Crystal record: Cs3K3BrCl2I3 (Cm)

This crystal was modelled from CsKBrI (R3m) by replacing 66.7% of the Br by Cl in an ordered pattern.

We optimised the atoms and lattice with plane-wave r2SCAN in our DFT code, keeping the symmetry. We then ran the hybrid HSE06 (our DFT code) on the result. For comparison we relaxed it with PBEsol (our DFT code).

Computing times, on virtual CPUs of a shared AMD EPYC server
Method | k-points | One run
r2SCAN (our DFT code) | 4×4×3 | 2.9 min on 1 CPU
PBEsol (our DFT code) | 4×4×3 | 79 s on 1 CPU
r2SCAN+D4 (VASP) | 4×4×3 | not given
HSE06 (our DFT code) | 2×2×2 | 77 s on 1 CPU
One run is the wall time to compute the 12-atom cell from scratch, at fixed geometry with those k-points, plus any analysis of its bands, orbitals and charges, which differs between methods.

Spin-orbit coupling is left out of the properties listed below, though the crystal holds I. The formation energy's elemental references include the Br2 molecule and the I2 molecule.

The crystal is monoclinic (Cm). Its primitive cell in POSCAR format:
Cs3K3BrCl2I3
1.0
0.0005 -4.3083 -7.4607
-0.0005 4.3083 -7.4607
8.31 -2.8731 0
K Cl Br I Cs
3 2 1 3 3
Direct
0.1886 0.1447 0.4579
0.5054 0.4864 0.4598
0.847 0.828 0.4598
0.2468 0.7523 0.258
0.5811 0.0866 0.258
0.914 0.4193 0.2584
0.0953 0.5658 0.7059
0.4315 0.9018 0.7056
0.7675 0.238 0.7059
0.9976 0.9947 0.0072
0.3387 0.3357 0.0072
0.6556 0.6777 0.0095

Band gap (eV): r2SCAN gives 4.37, HSE06 gives 4.82, PBEsol gives 3.81
Formation energy (eV/atom): r2SCAN gives −2.005, PBEsol gives −1.798
Volume per atom (Å³): r2SCAN gives 44.52, PBEsol gives 42.67
Mean static permittivity: r2SCAN gives 5.3, PBEsol gives 5.9
Bulk modulus (GPa): PBEsol gives 13
Harmonic-mean electron mass (m_e): r2SCAN gives 0.391, PBEsol gives 0.362

In r2SCAN the gap is direct in this ordered cell; the valence edge is mainly I p. Local-orbital LDA in the program SIESTA disagrees on the volume per atom, giving 38.66 Å³.

At 0 K, r2SCAN finds no imaginary vibration at the zone centre.